Computed properties of Pd2Cd (C2/m)

This crystal was derived from Pd2In (C2/m) by replacing In by Cd.

How was it computed?
r2SCAN: meta-GGA DFT, gave the structure
HSE06: hybrid DFT, relaxed for itself
PBEsol: plane-wave DFT, relaxed for itself
PET-OMat-S: machine-learned potential, relaxed for itself

Computing times, on virtual CPUs of a shared AMD EPYC server
Method | k-points | One run
r2SCAN | 10×10×7 | 95 s on 1 CPU
PBEsol | 10×10×7 | 61 s on 1 CPU
r2SCAN+SOC | 10×10×7 | 67 s on 4 CPUs
HSE06 | 8×8×6 | 50 s on 6 CPUs
PET-OMat-S | n/a | under 1 s on 1 CPU
One run is the wall time to compute the 6-atom cell from scratch, at fixed geometry with those k-points, plus any analysis of its bands, orbitals and charges, which differs between methods.

HSE06 tends to make a metal's bands too wide and its moments too large, so a GGA is often nearer to measurement. The density of states is a broadened average over interpolated bands, and can be 20% or more from the value at the Fermi level itself.

Where are the atoms?
The crystal is monoclinic, C2/m (No. 12), with a = 8.515 Å, b = 4.186 Å, c = 5.589 Å, β = 102.0°. Its sites are Pd 2a (0, 0, 0), 2c (0, 0, 1/2), 4i (0.330, 0, 0.173); Cd 4i (0.660, 0, 0.317).

What is known of its stability?
At 0 K, PBEsol finds no imaginary vibration at the zone centre.

What does the calculation predict?
Property | r2SCAN | HSE06 | PBEsol | PET-OMat-S
Formation energy (eV/atom) | −0.370 | −0.482 | −0.326 | −0.323
Volume per atom (Å³) | 16.24 | 16.41 | 15.82 | 16.79
Bulk modulus (GPa) | 142 | 130 | 155 | 124
Density of states at E_F (states/eV per atom) | 0.35 | 0.23 | 0.45 | n/a
Shear modulus (GPa) | 42 | n/a | 49 | 39
Debye temperature from elasticity (K) | 258 | n/a | 276 | 249
Highest phonon at Γ (cm⁻¹) | n/a | 192 | 204 | 187

It has no band gap in r2SCAN, and the states at the Fermi level are mainly Pd d. It has none in HSE06 either. The hybrid HISS in a DFT program has no result, as it relaxes the crystal to another structure.